Computed properties of TaW3Ru4 (Cmmm)

TaW3Ru4 was modelled from TaNb3Ru4 (Cmmm; itself made from NbRu by substitution) by replacing Nb by W.

Method
Structure relaxed by PBE in the program Quantum ESPRESSO. Relaxed separately: the machine-learned potential PET-OMAD-S and PBEsol (VASP).

Computing times, on virtual CPUs of a shared server
Method | k-points | One run
PBE (Quantum ESPRESSO) | 6×6×12 | 4.1 min on 8 CPUs
PBEsol (VASP) | 6×6×12 | not given
r2SCAN (VASP) | 6×6×12 | not given
PET-OMAD-S | n/a | under 1 s on 1 CPU
One run is the wall time to compute the 8-atom cell from scratch, at fixed geometry with those k-points, plus any analysis of its bands, orbitals and charges, which differs between methods.

The density of states is a broadened average over interpolated bands, and can be 20% or more from the value at the Fermi level itself.

Structure
The crystal is orthorhombic (Cmmm). Its primitive cell in extended XYZ format, in Å:
8
Lattice="3.4952 -5.9536 0 3.4952 5.9536 0 0 0 2.9414" pbc="T T T"
W 3.495 -3.304 0
W 3.495 3.304 0
W 0 0 0
Ru 5.05 -1.544 1.471
Ru 1.94 -1.544 1.471
Ru 1.94 1.544 1.471
Ru 5.05 1.544 1.471
Ta 3.495 0 0

Properties
Property | Method and value
Formation energy (eV/atom) | PBE gives −0.078, PET-OMAD-S gives −0.043, PBEsol gives −0.056
Volume per atom (Å³) | PBE gives 15.30, PET-OMAD-S gives 14.84, PBEsol gives 14.75
Bulk modulus (GPa) | PET-OMAD-S gives 298
Density of states at E_F (states/eV per atom) | PBE gives 0.33, PBEsol gives 0.33

It has no band gap in PBE, and the states at the Fermi level are mainly W d and Ru d.

Stability
At 0 K, PET-OMAD-S finds no imaginary vibration in a supercell of 16 atoms.